Relaxed structures: ZnSe

A uniaxial stress strained ZnSe along [001]. Positive strain is tensile. The atoms and the rest of the lattice relaxed, so that the only stress is the imposed one.

ZnSe (F-43m), -3% uniaxial strain along [001], relaxed in r2SCAN (our DFT code):
{"group": "I-4m2", "cell": {"a": 4.052, "c": 5.495}, "sites": [["Se", "2c", 0, 0.5, 0.25], ["Zn", "2a", 0, 0, 0]]}

ZnSe (F-43m), -3% uniaxial strain along [001], relaxed in PBEsol (our DFT code):
{"group": "I-4m2", "cell": {"a": 4.029, "c": 5.464}, "sites": [["Se", "2c", 0, 0.5, 0.25], ["Zn", "2a", 0, 0, 0]]}

ZnSe (F-43m), -3% uniaxial strain along [001], relaxed in LDA (VASP):
{"group": "I-4m2", "cell": {"a": 3.992, "c": 5.413}, "sites": [["Se", "2d", 0, 0.5, 0.75], ["Zn", "2a", 0, 0, 0]]}

ZnSe (F-43m), -3% uniaxial strain along [001], relaxed in SOGGA (VASP):
{"group": "I-4m2", "cell": {"a": 4.019, "c": 5.449}, "sites": [["Se", "2c", 0, 0.5, 0.25], ["Zn", "2a", 0, 0, 0]]}

ZnSe (F-43m), -3% uniaxial strain along [001], relaxed in r2SCAN+D3(BJ)-ATM (our DFT code):
{"group": "I-4m2", "cell": {"a": 4.036, "c": 5.474}, "sites": [["Se", "2c", 0, 0.5, 0.25], ["Zn", "2a", 0, 0, 0]]}

ZnSe (F-43m), -1.5% uniaxial strain along [001], relaxed in r2SCAN (our DFT code):
{"group": "I-4m2", "cell": {"a": 4.029, "c": 5.58}, "sites": [["Se", "2d", 0, 0.5, 0.75], ["Zn", "2a", 0, 0, 0]]}

ZnSe (F-43m), -1.5% uniaxial strain along [001], relaxed in PBEsol (our DFT code):
{"group": "I-4m2", "cell": {"a": 4.006, "c": 5.549}, "sites": [["Se", "2d", 0, 0.5, 0.75], ["Zn", "2a", 0, 0, 0]]}

ZnSe (F-43m), -1.5% uniaxial strain along [001], relaxed in LDA (VASP):
{"group": "I-4m2", "cell": {"a": 3.969, "c": 5.496}, "sites": [["Se", "2c", 0, 0.5, 0.25], ["Zn", "2a", 0, 0, 0]]}

ZnSe (F-43m), -1.5% uniaxial strain along [001], relaxed in SOGGA (VASP):
{"group": "I-4m2", "cell": {"a": 3.995, "c": 5.533}, "sites": [["Se", "2c", 0, 0.5, 0.25], ["Zn", "2a", 0, 0, 0]]}

ZnSe (F-43m), -1.5% uniaxial strain along [001], relaxed in r2SCAN+D3(BJ)-ATM (our DFT code):
{"group": "I-4m2", "cell": {"a": 4.013, "c": 5.558}, "sites": [["Se", "2c", 0, 0.5, 0.25], ["Zn", "2a", 0, 0, 0]]}

ZnSe (F-43m), +1.5% uniaxial strain along [001], relaxed in r2SCAN (our DFT code):
{"group": "I-4m2", "cell": {"a": 3.984, "c": 5.75}, "sites": [["Se", "2c", 0, 0.5, 0.25], ["Zn", "2a", 0, 0, 0]]}

ZnSe (F-43m), +1.5% uniaxial strain along [001], relaxed in PBEsol (our DFT code):
{"group": "I-4m2", "cell": {"a": 3.961, "c": 5.718}, "sites": [["Se", "2c", 0, 0.5, 0.25], ["Zn", "2a", 0, 0, 0]]}

ZnSe (F-43m), +1.5% uniaxial strain along [001], relaxed in LDA (VASP):
{"group": "I-4m2", "cell": {"a": 3.924, "c": 5.664}, "sites": [["Se", "2c", 0, 0.5, 0.25], ["Zn", "2a", 0, 0, 0]]}

ZnSe (F-43m), +1.5% uniaxial strain along [001], relaxed in SOGGA (VASP):
{"group": "I-4m2", "cell": {"a": 3.95, "c": 5.702}, "sites": [["Se", "2c", 0, 0.5, 0.25], ["Zn", "2a", 0, 0, 0]]}

ZnSe (F-43m), +1.5% uniaxial strain along [001], relaxed in r2SCAN+D3(BJ)-ATM (our DFT code):
{"group": "I-4m2", "cell": {"a": 3.968, "c": 5.727}, "sites": [["Se", "2c", 0, 0.5, 0.25], ["Zn", "2a", 0, 0, 0]]}

ZnSe (F-43m), +3% uniaxial strain along [001], relaxed in r2SCAN (our DFT code):
{"group": "I-4m2", "cell": {"a": 3.963, "c": 5.835}, "sites": [["Se", "2c", 0, 0.5, 0.25], ["Zn", "2a", 0, 0, 0]]}

ZnSe (F-43m), +3% uniaxial strain along [001], relaxed in PBEsol (our DFT code):
{"group": "I-4m2", "cell": {"a": 3.94, "c": 5.802}, "sites": [["Se", "2c", 0, 0.5, 0.25], ["Zn", "2a", 0, 0, 0]]}

ZnSe (F-43m), +3% uniaxial strain along [001], relaxed in LDA (VASP):
{"group": "I-4m2", "cell": {"a": 3.903, "c": 5.747}, "sites": [["Se", "2c", 0, 0.5, 0.25], ["Zn", "2a", 0, 0, 0]]}

ZnSe (F-43m), +3% uniaxial strain along [001], relaxed in SOGGA (VASP):
{"group": "I-4m2", "cell": {"a": 3.929, "c": 5.786}, "sites": [["Se", "2c", 0, 0.5, 0.25], ["Zn", "2a", 0, 0, 0]]}

ZnSe (F-43m), +3% uniaxial strain along [001], relaxed in r2SCAN+D3(BJ)-ATM (our DFT code):
{"group": "I-4m2", "cell": {"a": 3.947, "c": 5.812}, "sites": [["Se", "2c", 0, 0.5, 0.25], ["Zn", "2a", 0, 0, 0]]}

ZnSe (F-43m), +3% uniaxial strain along [001], other dimensions held, relaxed in r2SCAN (our DFT code):
{"group": "I-4m2", "cell": {"a": 4.006, "c": 5.835}, "sites": [["Se", "2c", 0, 0.5, 0.25], ["Zn", "2a", 0, 0, 0]]}

ZnSe (F-43m), +3% uniaxial strain along [001], other dimensions held, relaxed in PBEsol (our DFT code):
{"group": "I-4m2", "cell": {"a": 3.983, "c": 5.802}, "sites": [["Se", "2c", 0, 0.5, 0.25], ["Zn", "2a", 0, 0, 0]]}

ZnSe (F-43m), +3% uniaxial strain along [001], other dimensions held, relaxed in LDA (VASP):
{"group": "I-4m2", "cell": {"a": 3.946, "c": 5.747}, "sites": [["Se", "2c", 0, 0.5, 0.25], ["Zn", "2a", 0, 0, 0]]}

ZnSe (F-43m), +3% uniaxial strain along [001], other dimensions held, relaxed in SOGGA (VASP):
{"group": "I-4m2", "cell": {"a": 3.972, "c": 5.786}, "sites": [["Se", "2c", 0, 0.5, 0.25], ["Zn", "2a", 0, 0, 0]]}

ZnSe (F-43m), +3% uniaxial strain along [001], other dimensions held, relaxed in r2SCAN+D3(BJ)-ATM (our DFT code):
{"group": "I-4m2", "cell": {"a": 3.99, "c": 5.812}, "sites": [["Se", "2c", 0, 0.5, 0.25], ["Zn", "2a", 0, 0, 0]]}
